Computed properties of Ag9Cu (C2/m)

The starting structure is a calculated one from the Open Quantum Materials Database.

We optimised the atoms and lattice with plane-wave r2SCAN in our DFT code, keeping the symmetry. For comparison we relaxed it with PBEsol (our DFT code) and the machine-learned potential PET-OMAD-S.

Computing times, on virtual CPUs of a shared AMD EPYC server
Method | k-points | One run
r2SCAN (our DFT code) | 12×6×12 | 3.4 min on 2 CPUs
r2SCAN (VASP) | 12×6×12 | not given
PBEsol (our DFT code) | 12×6×12 | 2 min on 2 CPUs
r2SCAN+D3(BJ)-ATM (our DFT code) | 12×6×12 | 75 s on 2 CPUs
HSE06 (our DFT code) | 11×6×11 | 92 s on 16 CPUs
HISS (our DFT code) | 11×6×11 | 90 s on 16 CPUs
PET-OMAD-S | n/a | under 1 s on 1 CPU
One run is the wall time to compute the 10-atom cell from scratch, at fixed geometry with those k-points, plus any analysis of its bands, orbitals and charges, which differs between methods.

The density of states is a broadened average over interpolated bands, and can be 20% or more from the value at the Fermi level itself.

Property | r2SCAN | PBEsol | PET-OMAD-S
Formation energy (eV/atom) | 0.036 | 0.032 | 0.031
Volume per atom (Å³) | 16.74 | 16.16 | 16.13
Bulk modulus (GPa) | n/a | 123 | 118
Density of states at E_F (states/eV per atom) | 0.26 | 0.27 | n/a
Highest phonon at Γ (cm⁻¹) | n/a | 195 | 192

It has no band gap in r2SCAN. It has none in HSE06 or HISS either.

At 0 K, PBEsol finds no imaginary vibration at the zone centre. In r2SCAN it is unstable against its elements.

The crystal is monoclinic (C2/m). Its primitive cell in POSCAR format:
Ag9Cu
1.0
0 2.9107 0
-0.8529 0 5.7748
9.9625 -1.4554 -0.0093
Cu Ag
1 9
Direct
0 0 0
0 0.5 0
0.197 0.5972 0.3941
0.803 0.4028 0.6059
0.1998 0.1015 0.3995
0.8002 0.8985 0.6005
0.4047 0.1931 0.8093
0.5953 0.8069 0.1907
0.4051 0.712 0.8101
0.5949 0.288 0.1899